Crystal record: Cr2W5 (C2/m)

This crystal was derived from V2W5 (C2/m) by replacing V by Cr.

Method
VASP relaxed the cell in r2SCAN, with PBE PAW potentials (Cr, W_sv), a 500 eV cutoff, Gaussian smearing of 0.1 eV. A copy was also relaxed with PBEsol (GPAW) and the machine-learned potential MACE-MPA-0.

Computing times, on virtual CPUs of a shared AMD EPYC server
Method | k-points | One run
r2SCAN (VASP) | 12×12×5 | not given
PBEsol (GPAW) | 12×12×5 | 4.7 min on 8 CPUs
MACE-MPA-0 | n/a | under 1 s on 1 CPU
PBEsol+DMFT (w2dynamics) | 12×12×6 | not given
One run is the wall time to compute the 7-atom cell from scratch, at fixed geometry with those k-points, plus any analysis of its bands, orbitals and charges, which differs between methods. DMFT's k-points and times are for primitive cells, which can have fewer atoms, and one run covers its bands and all the iterations of its loop.

The properties listed below are for a state with no moment on Cr. The density of states is a broadened average over interpolated bands, and can be 20% or more from the value at the Fermi level itself.

Structure
data_Cr2W5
_symmetry_space_group_name_H-M 'C2/m'
_symmetry_Int_Tables_number 12
_cell_length_a 9.747
_cell_length_b 3.093
_cell_length_c 6.915
_cell_angle_alpha 90
_cell_angle_beta 98.38
_cell_angle_gamma 90
loop_
_atom_site_label
_atom_site_fract_x
_atom_site_fract_y
_atom_site_fract_z
Cr1 0.4292 0 0.2876
W1 0 0 0
W2 0.138 0 0.4321
W3 0.7166 0 0.1455

Stability
At 0 K, MACE-MPA-0 finds no imaginary vibration in a supercell of 56 atoms. In r2SCAN it is unstable against its elements.

Properties
Property | Method and value
Formation energy (eV/atom) | r2SCAN gives 0.143, MACE-MPA-0 gives 0.058
Volume per atom (Å³) | r2SCAN gives 14.73, PBEsol gives 14.50, MACE-MPA-0 gives 14.89
Bulk modulus (GPa) | MACE-MPA-0 gives 335
Density of states at E_F (states/eV per atom) | r2SCAN gives 0.47, PBEsol gives 0.54

It has no band gap in r2SCAN, and the states at the Fermi level are mainly W d and Cr d. Dynamical mean-field theory (PBEsol+DMFT in w2dynamics; U = 4.5 eV and J = 0.7 eV on Cr d) describes the paramagnet at 600 K. Such results depend on U and J. The paramagnet is a Fermi liquid. It has a mass enhancement of 1.1 and no large unscreened d moment.